Relaxed structures: Mg3Zn2In

Films of Mg3Zn2In with (110) faces were cut to different thicknesses. Each has the bulk's composition, and bare surfaces. Indices refer to the conventional cell of the ordered crystal (P4/mmm). The in-plane lattice was held at the bulk's, and all atoms relaxed.

Mg3Zn2In (P4/mmm), relaxed in r2SCAN:
{"group": "P4/mmm", "cell": {"a": 3.253, "c": 10.88}, "sites": [["In", "1d", 0.5, 0.5, 0.5], ["Mg", "1a", 0, 0, 0], ["Mg", "2g", 0, 0, 0.3016], ["Zn", "2h", 0.5, 0.5, 0.1485]]}

Mg3Zn2In (P4/mmm), relaxed in PBEsol:
{"group": "P4/mmm", "cell": {"a": 3.245, "c": 10.851}, "sites": [["In", "1d", 0.5, 0.5, 0.5], ["Mg", "1a", 0, 0, 0], ["Mg", "2g", 0, 0, 0.3025], ["Zn", "2h", 0.5, 0.5, 0.1494]]}

The (110) surface of Mg3Zn2In (P4/mmm), 4.6 Å film, relaxed in r2SCAN:
12
Lattice="10.8796 0 0 0 4.6009 0 0 0 15.2945" pbc="T T F"
Mg 0 2.3 5.946
In 5.44 0 6.464
Mg 3.271 2.3 6.488
Mg 7.609 2.3 6.488
Zn 1.363 0 6.721
Zn 9.517 0 6.721
Zn 1.363 2.3 8.574
Zn 9.517 2.3 8.574
Mg 3.271 0 8.807
Mg 7.609 0 8.807
In 5.44 2.3 8.83
Mg 0 0 9.348

The (110) surface of Mg3Zn2In (P4/mmm), 4.6 Å film, relaxed in PBEsol:
12
Lattice="10.8512 0 0 0 4.5889 0 0 0 15.2945" pbc="T T F"
Mg 0 2.294 5.924
In 5.426 0 6.447
Mg 3.25 2.294 6.47
Mg 7.601 2.294 6.47
Zn 1.357 0 6.728
Zn 9.494 0 6.728
Zn 1.357 2.294 8.566
Zn 9.494 2.294 8.566
Mg 3.25 0 8.825
Mg 7.601 0 8.825
In 5.426 2.294 8.848
Mg 0 0 9.37

The (110) surface of Mg3Zn2In (P4/mmm), 6.9 Å film, relaxed in r2SCAN:
18
Lattice="10.8796 0 0 0 4.6009 0 0 0 17.589" pbc="T T F"
Mg 0 2.3 6.322
Zn 1.584 0 6.515
In 5.44 0 6.451
Zn 9.296 0 6.515
Mg 3.27 2.3 6.517
Mg 7.609 2.3 6.517
Mg 0 0 8.795
Mg 3.274 0 8.795
Mg 7.606 0 8.795
Zn 1.473 2.3 8.795
In 5.44 2.3 8.795
Zn 9.406 2.3 8.795
Zn 1.584 0 11.074
In 5.44 0 11.138
Zn 9.296 0 11.074
Mg 3.27 2.3 11.072
Mg 7.609 2.3 11.072
Mg 0 2.3 11.267

The (110) surface of Mg3Zn2In (P4/mmm), 6.9 Å film, relaxed in PBEsol:
18
Lattice="10.8512 0 0 0 4.5889 0 0 0 17.589" pbc="T T F"
Mg 0 2.294 6.327
Zn 1.587 0 6.532
In 5.426 0 6.472
Zn 9.264 0 6.532
Mg 3.269 2.294 6.493
Mg 7.582 2.294 6.493
Mg 0 0 8.795
Mg 3.277 0 8.795
Mg 7.574 0 8.795
Zn 1.494 2.294 8.795
In 5.426 2.294 8.795
Zn 9.357 2.294 8.795
Zn 1.587 0 11.057
In 5.426 0 11.117
Zn 9.264 0 11.057
Mg 3.269 2.294 11.096
Mg 7.582 2.294 11.096
Mg 0 2.294 11.262

The (110) surface of Mg3Zn2In (P4/mmm), 9.2 Å film, relaxed in r2SCAN:
24
Lattice="10.8796 0 0 0 4.6009 0 0 0 19.8835" pbc="T T F"
Mg 0 2.3 6.017
In 5.44 0 6.392
Mg 3.341 2.3 6.379
Mg 7.539 2.3 6.379
Zn 1.466 0 6.629
Zn 9.414 0 6.629
Zn 1.474 2.3 8.453
Zn 9.406 2.3 8.453
In 5.44 2.3 8.747
Mg 3.237 0 8.838
Mg 7.642 0 8.838
Mg 0 0 8.988
Mg 0 2.3 10.896
Mg 3.237 2.3 11.045
Mg 7.642 2.3 11.045
In 5.44 0 11.136
Zn 1.474 0 11.43
Zn 9.406 0 11.43
Zn 1.466 2.3 13.255
Zn 9.414 2.3 13.255
Mg 3.341 0 13.504
Mg 7.539 0 13.504
In 5.44 2.3 13.491
Mg 0 0 13.866

The (110) surface of Mg3Zn2In (P4/mmm), 9.2 Å film, relaxed in PBEsol:
24
Lattice="10.8512 0 0 0 4.5889 0 0 0 19.8835" pbc="T T F"
Mg 0 2.294 6.007
In 5.426 0 6.431
Mg 3.332 2.294 6.362
Mg 7.519 2.294 6.362
Zn 1.466 0 6.636
Zn 9.385 0 6.636
Zn 1.478 2.294 8.45
Zn 9.373 2.294 8.45
Mg 3.23 0 8.844
Mg 7.621 0 8.844
In 5.426 2.294 8.764
Mg 0 0 8.99
Mg 0 2.294 10.893
Mg 3.23 2.294 11.039
Mg 7.621 2.294 11.039
In 5.426 0 11.119
Zn 1.478 0 11.434
Zn 9.373 0 11.434
Zn 1.466 2.294 13.247
Zn 9.385 2.294 13.247
Mg 3.332 0 13.521
Mg 7.519 0 13.521
In 5.426 2.294 13.453
Mg 0 0 13.877
